Relaxed structures: NaLaGa8

Films of NaLaGa8 with (010) faces were cut to different thicknesses. Each has the bulk's composition, and bare surfaces. Indices refer to the conventional cell of the ordered crystal (C2/m). On the tetragonal axes of the simpler crystal in which Na and La aren't told apart, (010) is of the type {100}. The in-plane lattice was held at the bulk's, and all atoms relaxed.

The (010) surface of NaLaGa8 (C2/m), 4.4 Å film, relaxed in PBE (GPAW):
20
Lattice="8.8396 0 0 -4.227 10.7999 0 0 0 15.2144" pbc="T T F"
Ga 4.417 2.903 6.276
Ga 0.196 7.897 6.276
Ga 0.042 2.744 6.398
Ga 4.571 8.056 6.398
Ga 6.635 1.346 6.493
Ga 2.266 1.404 6.468
Ga 2.346 9.396 6.468
Ga -2.022 9.454 6.493
Na -2.114 5.4 6.565
La 2.306 5.4 6.828
La 4.42 0 8.387
Na 0 0 8.649
Ga 4.46 3.996 8.746
Ga 0.091 4.054 8.722
Ga 4.522 6.746 8.722
Ga 0.153 6.804 8.746
Ga 6.684 2.656 8.816
Ga -2.072 8.144 8.816
Ga 2.309 2.497 8.938
Ga 2.304 8.303 8.938

The (010) surface of NaLaGa8 (C2/m), 6.6 Å film, relaxed in PBE (GPAW):
30
Lattice="8.8396 0 0 -4.227 10.7999 0 0 0 17.4289" pbc="T T F"
Ga 6.651 1.264 6.346
Ga 2.238 1.353 6.348
Ga 0.003 2.739 6.316
Ga 4.61 8.061 6.316
Ga 2.375 9.447 6.348
Ga -2.038 9.536 6.346
Ga 4.47 2.796 6.391
Ga 0.142 8.004 6.391
Na -2.114 5.4 6.504
La 2.306 5.4 6.73
Na 0 0 8.714
La 4.42 0 8.714
Ga 6.634 2.473 8.714
Ga 2.38 2.566 8.714
Ga 0.072 3.979 8.714
Ga 4.547 4.162 8.714
Ga 0.066 6.638 8.714
Ga 4.541 6.821 8.714
Ga 2.233 8.234 8.714
Ga -2.022 8.327 8.714
La 2.306 5.4 10.699
Na -2.114 5.4 10.924
Ga 4.47 2.796 11.037
Ga 0.142 8.004 11.037
Ga 6.651 1.264 11.083
Ga 2.238 1.353 11.08
Ga 0.003 2.739 11.113
Ga 4.61 8.061 11.113
Ga 2.375 9.447 11.08
Ga -2.038 9.536 11.083

The (010) surface of NaLaGa8 (C2/m), 8.9 Å film, relaxed in PBE (GPAW):
40
Lattice="8.8396 0 0 -4.227 10.7999 0 0 0 19.6433" pbc="T T F"
Ga 6.623 1.31 6.342
Ga 0.037 2.697 6.345
Ga 4.426 2.807 6.291
Ga 0.187 7.993 6.291
Ga 4.576 8.103 6.345
Ga -2.01 9.49 6.342
Ga 2.257 1.297 6.372
Ga 2.355 9.503 6.372
Na -2.114 5.4 6.461
La 2.306 5.4 6.703
Ga 0.089 4.103 8.642
Ga 4.523 6.697 8.642
Na 0 0 8.657
La 4.42 0 8.715
Ga 2.313 2.61 8.677
Ga 6.719 2.564 8.669
Ga 4.538 4.107 8.659
Ga 0.075 6.693 8.659
Ga -2.106 8.236 8.669
Ga 2.3 8.189 8.677
La 2.306 5.4 10.928
Ga 2.189 1.293 10.985
Ga 6.637 1.297 11.001
Ga 0.007 2.836 10.974
Ga 4.413 2.789 10.966
Na -2.114 5.4 10.987
Ga 0.199 8.01 10.966
Ga 4.605 7.964 10.974
Ga -2.024 9.503 11.001
Ga 2.424 9.507 10.985
La 4.42 0 12.94
Na 0 0 13.182
Ga 6.689 2.703 13.298
Ga 0.103 4.09 13.301
Ga 4.469 4.103 13.271
Ga 0.144 6.697 13.271
Ga 4.509 6.71 13.301
Ga -2.077 8.097 13.298
Ga 2.301 2.593 13.352
Ga 2.312 8.207 13.352
